Relaxed structures: Mn2FeNbO6

In Mn2FeNbO6, every Fe atom was replaced by V, Ni or Ru. Each began in the structure of Mn2FeNbO6, and the atoms and the lattice relaxed within its symmetry.

Mn2FeNbO6 (R3), spin-polarized, not the ground state, unstable to distortion according to a learned potential, relaxed in PBEsol (VASP):
{"group": "R3", "cell": {"a": 5.042, "c": 14.104}, "sites": [["Fe", "3a", 0, 0, 0.2808], ["Mn", "3a", 0, 0, 0.477], ["Mn", "3a", 0, 0, 0.986], ["Nb", "3a", 0, 0, 0.7884], ["O", "9b", 0.0075, 0.3091, 0.388], ["O", "9b", 0.0276, 0.6852, 0.5486]]}
